Relaxed structures: NiAl2O4

In NiAl2O4, one Ni atom in 4 was replaced by Be, Rh or Ta. All runs used one cell of 28 atoms, in which the atoms and the lattice relaxed.

Be substituting for Ni in NiAl2O4 (I41/amd), 1 in 4, spin-polarized, relaxed in PBEsol:
{"group": "P-4m2", "cell": {"a": 5.627, "c": 8.034}, "sites": [["Al", "4j", 0, 0.2534, 0.1201], ["Al", "4k", 0.2523, 0.5, 0.3695], ["Be", "1b", 0.5, 0.5, 0], ["Ni", "1d", 0, 0, 0.5], ["Ni", "2g", 0, 0.5, 0.7478], ["O", "4j", 0, 0.2236, 0.888], ["O", "4j", 0, 0.2788, 0.3535], ["O", "4k", 0.2435, 0.5, 0.1256], ["O", "4k", 0.2747, 0.5, 0.6091]]}

Be substituting for Ni in NiAl2O4 (I41/amd), 1 in 4, spin-polarized, relaxed in r2SCAN:
{"group": "P-4m2", "cell": {"a": 5.642, "c": 8.013}, "sites": [["Al", "4j", 0, 0.2523, 0.1194], ["Al", "4k", 0.2529, 0.5, 0.3703], ["Be", "1b", 0.5, 0.5, 0], ["Ni", "1d", 0, 0, 0.5], ["Ni", "2g", 0, 0.5, 0.7542], ["O", "4j", 0, 0.2179, 0.887], ["O", "4j", 0, 0.2786, 0.3523], ["O", "4k", 0.2421, 0.5, 0.1247], ["O", "4k", 0.2746, 0.5, 0.6095]]}

Rh substituting for Ni in NiAl2O4 (I41/amd), 1 in 4, spin-polarized, relaxed in PBEsol:
{"group": "P-4m2", "cell": {"a": 5.765, "c": 8.09}, "sites": [["Al", "4j", 0, 0.2477, 0.1282], ["Al", "4k", 0.2482, 0.5, 0.3786], ["Ni", "1d", 0, 0, 0.5], ["Ni", "2g", 0, 0.5, 0.7483], ["O", "4j", 0, 0.2218, 0.8885], ["O", "4j", 0, 0.2779, 0.367], ["O", "4k", 0.2106, 0.5, 0.1472], ["O", "4k", 0.2799, 0.5, 0.6128], ["Rh", "1b", 0.5, 0.5, 0]]}

Rh substituting for Ni in NiAl2O4 (I41/amd), 1 in 4, spin-polarized, relaxed in r2SCAN:
{"group": "P-4m2", "cell": {"a": 5.801, "c": 8.016}, "sites": [["Al", "4j", 0, 0.2485, 0.1281], ["Al", "4k", 0.249, 0.5, 0.3785], ["Ni", "1d", 0, 0, 0.5], ["Ni", "2g", 0, 0.5, 0.7444], ["O", "4j", 0, 0.221, 0.8874], ["O", "4j", 0, 0.2804, 0.3699], ["O", "4k", 0.2078, 0.5, 0.1471], ["O", "4k", 0.2851, 0.5, 0.6148], ["Rh", "1b", 0.5, 0.5, 0]]}

Ta substituting for Ni in NiAl2O4 (I41/amd), 1 in 4, spin-polarized, relaxed in PBEsol:
28
Lattice="-4.1458 0.0014 4.1457 -3.9943 0.1087 -3.9942 0.1092 -8.1653 0.1064" pbc="T T T"
Ni -3.564 -3.674 -3.557
O -3.127 -0.81 -3.118
Al -2.927 -7.018 -2.92
O -2.764 -5.178 -2.756
Ta -2.217 -2.213 -2.212
Ni -5.957 -6.166 -1.804
O -2.792 -7.006 -1.031
O -1.01 -5.127 -1.003
O -0.991 -1.103 -0.983
O -5.178 -1.038 -1.024
Al -0.912 -7.01 -0.905
Al -5.079 -2.99 -0.927
Al -2.934 -5.142 -0.831
O -4.868 -4.853 -0.715
O -3.102 -3.065 -0.742
Ni -3.994 -7.937 0.163
O -0.824 -7.336 0.947
O -3.112 -4.922 1.041
Al -1.161 -0.999 1.027
O -4.894 -3.065 1.05
Al -4.984 -5.141 1.219
Al -2.986 -3.065 1.166
O -1.136 -2.888 1.205
O -3.001 -1.137 1.152
O -5.185 -7.004 1.361
O -2.948 -2.888 3.016
Al -3.127 -0.998 2.993
O -3.205 -7.335 3.329
